Trigonal Mo3WCr9 from first principles

Mo3WCr9 was derived from W4Cr9 (R-3m) by replacing 75% of the W by Mo in an ordered pattern.

Our DFT code relaxed the cell in r2SCAN, with our DFT code's soft PAW datasets, plane waves to 500 eV, Gaussian smearing of 0.1 eV. A copy was also relaxed with the hybrid HSE06 (our DFT code), PBEsol (our DFT code) and the machine-learned potential PET-OMat-S.

Computing times, on virtual CPUs of a shared Intel Xeon server
Method | k-points | One run
r2SCAN (our DFT code) | 8×8×8 | 3.2 min on 2 CPUs
r2SCAN (VASP) | 8×8×8 | not given
PBEsol (our DFT code) | 8×8×8 | 2.3 min on 2 CPUs
r2SCAN+rVV10 (our DFT code) | 8×8×8 | 3.2 min on 1 CPU
HSE06 (our DFT code) | 8×8×8 | 2.3 min on 16 CPUs
HSEsol (our DFT code) | 8×8×8 | 2.6 min on 16 CPUs
PET-OMat-S | n/a | under 1 s on 1 CPU
One run is the wall time to compute the 13-atom cell from scratch, at fixed geometry with those k-points, plus any analysis of its bands, orbitals and charges, which differs between methods.

The properties listed below are for a state with no moment on Cr. HSE06 tends to make a metal's bands too wide and its moments too large, so a GGA is often nearer to measurement. The density of states is a broadened average over interpolated bands, and can be 20% or more from the value at the Fermi level itself.

data_Mo3WCr9
_symmetry_space_group_name_H-M 'R3m'
_symmetry_Int_Tables_number 160
_cell_length_a 4.719
_cell_length_b 4.719
_cell_length_c 26
_cell_angle_alpha 90
_cell_angle_beta 90
_cell_angle_gamma 120
loop_
_atom_site_label
_atom_site_fract_x
_atom_site_fract_y
_atom_site_fract_z
Cr1 0 0 0.9999
Cr2 0 0 0.5427
Cr3 0 0 0.4572
Cr4 0.3311 0.1656 0.2567
Cr5 0.3353 0.1676 0.0767
Mo1 0 0 0.8323
W1 0 0 0.1677
Mo2 0 0 0.649
Mo3 0 0 0.3512

At 0 K, PET-OMat-S finds no imaginary vibration in a supercell of 52 atoms. In r2SCAN it is unstable against its elements.

Property | Method and value
Formation energy (eV/atom) | r2SCAN gives 0.312, HSE06 gives 0.923, PBEsol gives 0.099, PET-OMat-S gives 0.101
Volume per atom (Å³) | r2SCAN gives 12.86, HSE06 gives 12.66, PBEsol gives 12.66, PET-OMat-S gives 13.04
Bulk modulus (GPa) | PET-OMat-S gives 231
Density of states within 0.4 eV of E_F (states/eV per atom) | r2SCAN gives 1.08, HSE06 gives 0.67, PBEsol gives 1.17

It has no band gap in r2SCAN, and the states at the Fermi level are mainly Cr d and Mo d. It has none in HSE06 or HSEsol either.